Crystal record: Hf3W3Zn4 (Amm2)

This crystal was modelled from Ti3W3Zn4 (Amm2; itself made from Ta3Ga2 by substitution) by replacing Ti by Hf.

How was it computed?
We optimised the atoms and lattice with plane-wave PBE in VASP, keeping the symmetry. We then ran LAK (VASP) on the result. For comparison we relaxed it with the machine-learned potential PET-OMAD-S.

Computing times, on virtual CPUs of a shared server
Method | k-points | One run
PBE (VASP) | 10×5×5 | 3 min on 2 CPUs
LAK (VASP) | 10×5×5 | 4.1 min on 6 CPUs
PET-OMAD-S | n/a | under 1 s on 1 CPU
One run is the wall time to compute the 10-atom cell from scratch, at fixed geometry with those k-points, plus any analysis of its bands, orbitals and charges, which differs between methods.

A machine-learned potential finds that this structure, once disturbed, distorts and gains at least 12 meV per atom. The density of states is a broadened average over interpolated bands, and can be 20% or more from the value at the Fermi level itself.

Where are the atoms?
The crystal is orthorhombic, Amm2 (No. 38), with a = 3.482 Å, b = 9.804 Å, c = 9.863 Å. Its sites are Hf 2b (1/2, 0, 0.180), 4e (1/2, 0.319, 0.002); Zn 4d (0, 0.380, 0.496), 2a (0, 0, 0.378), 2a (0, 0, 0.625); W 2b (1/2, 0, 0.816), 4d (0, 0.260, 0.252).

What is known of its stability?
At 0 K, PET-OMAD-S finds a vibration that is very soft or unstable. In PBE it is unstable against its elements.

What does the calculation predict?
Formation energy (eV/atom): PBE gives 0.150, PET-OMAD-S gives 0.106
Volume per atom (Å³): PBE gives 16.84, PET-OMAD-S gives 16.16
Density of states at E_F (states/eV per atom): PBE gives 0.93, LAK gives 0.79

It has no band gap in PBE, and the states at the Fermi level are mainly W d and Hf d.